Relaxed structures: Mg2SeTe

In Mg2SeTe, one Te atom in 8 was replaced by S, As or Sb. All runs used one cell of 32 atoms, in which the atoms and the lattice relaxed.

Mg2SeTe (Pmn21), relaxed in r2SCAN (VASP):
{"group": "Pmn2_1", "cell": {"a": 4.381, "b": 7.643, "c": 7.1}, "sites": [["Mg", "2a", 0, 0.5651, 0.486], ["Mg", "2a", 0, 0.8993, 0.0179], ["Se", "2a", 0, 0.5756, 0.1194], ["Te", "2a", 0, 0.9057, 0.6267]]}

S substituting for Te in Mg2SeTe (Pmn21), 1 in 8, relaxed in r2SCAN (VASP):
32
Lattice="0 7.5663 7.0488 0 -7.5618 7.0439 8.7004 -0.0023 -7.0464" pbc="T T T"
Mg 6.71 -0.627 -3.28
Te 4.36 0.695 -2.638
Mg 6.552 -3.309 -0.081
Mg 6.521 4.304 -0.091
Mg 4.324 0.766 0.137
Te 6.56 -0.684 0.817
Se 4.351 -4.335 0.853
Se 4.35 3.229 0.856
Te 2.152 -0.694 0.98
Mg 4.307 -4.248 3.448
Mg 0 3.046 3.536
Mg 4.393 3.316 3.45
Mg 6.53 -0.801 3.591
Mg 1.99 -0.624 3.766
Se 6.544 -3.263 4.361
Se 2.118 -3.149 4.37
S 0 0.7 4.419
Te 4.341 0.697 4.408
Se 2.156 4.301 4.363
Se 6.582 4.415 4.372
Mg 0 0.77 6.893
Mg 2.148 -3.307 6.965
Mg 2.18 4.307 6.956
Mg 0 -6.81 7.133
Mg 4.376 0.768 7.183
Se 0 3.176 7.812
Te 2.14 -0.682 7.864
Se 0 -4.394 7.97
Te 6.548 -0.692 8.026
Mg 0 3.278 10.418
Mg 2.17 -0.799 10.638
Te 0 0.696 11.432

S substituting for Te in Mg2SeTe (Pmn21), 1 in 8, relaxed in PBEsol (VASP):
32
Lattice="0 7.5616 7.0136 0 -7.5563 7.0079 8.6932 -0.0026 -7.0108" pbc="T T T"
Mg 6.702 -0.622 -3.235
Te 4.348 0.7 -2.627
Mg 6.549 -3.318 -0.083
Mg 6.513 4.306 -0.095
Mg 4.314 0.763 0.149
Se 4.346 -4.329 0.842
Te 6.555 -0.691 0.798
Se 4.347 3.23 0.845
Te 2.149 -0.701 0.989
Mg 4.301 -4.241 3.43
Mg 4.392 3.318 3.433
Mg 0 3.042 3.522
Mg 6.528 -0.8 3.571
Mg 1.991 -0.619 3.776
Se 6.539 -3.264 4.328
Se 2.115 -3.148 4.341
Se 2.154 4.295 4.331
Se 6.578 4.411 4.344
S 0 0.706 4.397
Te 4.345 0.703 4.383
Mg 2.144 -3.316 6.928
Mg 0 0.773 6.864
Mg 2.18 4.309 6.916
Mg 0 -6.812 7.102
Mg 4.379 0.765 7.16
Te 2.138 -0.688 7.809
Se 0 3.182 7.761
Se 0 -4.391 7.93
Te 6.544 -0.699 8
Mg 0 3.281 10.356
Mg 2.166 -0.798 10.582
Te 0 0.703 11.367

As substituting for Te in Mg2SeTe (Pmn21), 1 in 8, spin-polarized, relaxed in r2SCAN (VASP):
32
Lattice="0 7.6966 7.1153 0 -7.6913 7.1096 8.5708 -0.0026 -7.1125" pbc="T T T"
Mg 6.655 -0.8 -3.442
Te 4.44 0.733 -2.658
Mg 6.436 -3.332 -0.091
Mg 6.437 4.352 -0.106
Mg 4.299 0.784 0.126
Se 4.285 -4.446 0.858
Te 2.139 -0.744 0.906
Te 6.449 -0.732 0.906
Se 4.286 3.248 0.86
Mg 4.294 -4.339 3.455
Mg 0 3.25 3.495
Mg 4.277 3.355 3.458
Mg 1.916 -0.797 3.67
Mg 6.371 -0.768 3.678
Se 2.123 -3.256 4.416
Se 6.43 -3.23 4.412
Se 6.448 4.438 4.419
Se 2.14 4.464 4.415
Te 4.131 0.736 4.454
As 0 0.841 4.501
Mg 2.134 -3.329 7.021
Mg 2.134 4.354 7.006
Mg 0 0.799 7.09
Mg 0 -6.893 7.234
Mg 4.272 0.787 7.239
Se 0 -4.444 7.989
Te 2.122 -0.73 8.019
Te 6.432 -0.741 8.018
Se 0 3.236 7.97
Mg 0 3.298 10.561
Mg 2.199 -0.765 10.79
Te 0 0.721 11.58

As substituting for Te in Mg2SeTe (Pmn21), 1 in 8, spin-polarized, relaxed in PBEsol (VASP):
32
Lattice="0 7.7081 7.0836 0 -7.7071 7.0826 8.526 -0.0005 -7.0831" pbc="T T T"
Mg 6.627 -0.786 -3.401
Te 4.398 0.747 -2.651
Mg 6.402 -3.337 -0.097
Mg 6.407 4.354 -0.115
Mg 4.276 0.792 0.13
Se 4.262 -4.452 0.851
Te 2.138 -0.764 0.91
Te 6.423 -0.74 0.902
Se 4.264 3.255 0.852
Mg 4.271 -4.345 3.44
Mg 4.255 3.363 3.44
Mg 0 3.227 3.477
Mg 1.899 -0.786 3.682
Mg 6.349 -0.779 3.672
Se 2.117 -3.256 4.394
Se 6.404 -3.241 4.387
Te 4.128 0.747 4.432
Se 2.122 4.467 4.387
Se 6.409 4.452 4.395
As 0 0.832 4.456
Mg 2.124 -3.337 6.986
Mg 0 0.809 7.023
Mg 2.119 4.355 6.968
Mg 0 -6.908 7.24
Mg 4.25 0.793 7.213
Se 0 3.232 7.935
Se 0 -4.449 7.953
Te 6.388 -0.764 7.994
Te 2.103 -0.739 7.985
Mg 0 3.309 10.518
Mg 2.177 -0.778 10.755
Te 0 0.737 11.551

Sb substituting for Te in Mg2SeTe (Pmn21), 1 in 8, spin-polarized, relaxed in r2SCAN (VASP):
32
Lattice="0 7.7315 7.1432 0 -7.7351 7.1471 8.6046 0.0018 -7.1451" pbc="T T T"
Mg 6.584 -0.895 -3.535
Te 4.479 0.739 -2.669
Mg 6.443 -3.333 -0.101
Mg 6.467 4.357 -0.115
Mg 4.334 0.785 0.117
Se 4.3 -4.478 0.855
Te 2.158 -0.752 0.853
Se 4.304 3.256 0.853
Te 6.451 -0.75 0.96
Mg 0 3.423 3.435
Mg 4.339 -4.386 3.459
Mg 4.265 3.348 3.457
Mg 2.021 -0.897 3.61
Mg 6.381 -0.745 3.735
Se 2.167 -3.319 4.437
Se 6.441 -3.217 4.436
Se 6.438 4.414 4.435
Se 2.163 4.516 4.434
Te 4.126 0.737 4.476
Sb 0 0.865 4.532
Mg 2.161 -3.335 7.045
Mg 2.138 4.356 7.03
Mg 0 -6.922 7.292
Mg 0 0.795 7.305
Mg 4.271 0.783 7.262
Se 0 -4.438 7.974
Te 6.447 -0.754 7.998
Te 2.154 -0.752 8.105
Se 0 3.277 8.056
Mg 0 3.312 10.645
Mg 2.223 -0.747 10.88
Te 0 0.723 11.649

Sb substituting for Te in Mg2SeTe (Pmn21), 1 in 8, spin-polarized, relaxed in PBEsol (VASP):
32
Lattice="0 7.7376 7.112 0 -7.7449 7.1199 8.5632 0.0037 -7.1159" pbc="T T T"
Mg 6.578 -0.898 -3.526
Te 4.489 0.756 -2.659
Mg 6.409 -3.332 -0.104
Mg 6.439 4.347 -0.125
Mg 4.321 0.783 0.125
Se 4.28 -4.486 0.846
Te 2.152 -0.772 0.834
Se 4.283 3.256 0.842
Te 6.423 -0.762 0.973
Mg 4.323 -4.386 3.439
Mg 0 3.431 3.408
Mg 4.24 3.355 3.435
Mg 1.985 -0.901 3.59
Mg 6.337 -0.736 3.747
Se 2.16 -3.324 4.414
Se 6.413 -3.215 4.412
Se 6.403 4.417 4.41
Se 2.151 4.526 4.408
Te 4.074 0.752 4.457
Sb 0 0.881 4.507
Mg 2.154 -3.335 7.012
Mg 2.124 4.343 6.991
Mg 4.243 0.779 7.241
Mg 0 -6.93 7.288
Mg 0 0.788 7.273
Se 0 -4.441 7.932
Te 6.411 -0.775 7.95
Se 0 3.269 8.023
Te 2.14 -0.766 8.089
Mg 0 3.31 10.605
Mg 2.226 -0.739 10.863
Te 0 0.731 11.614
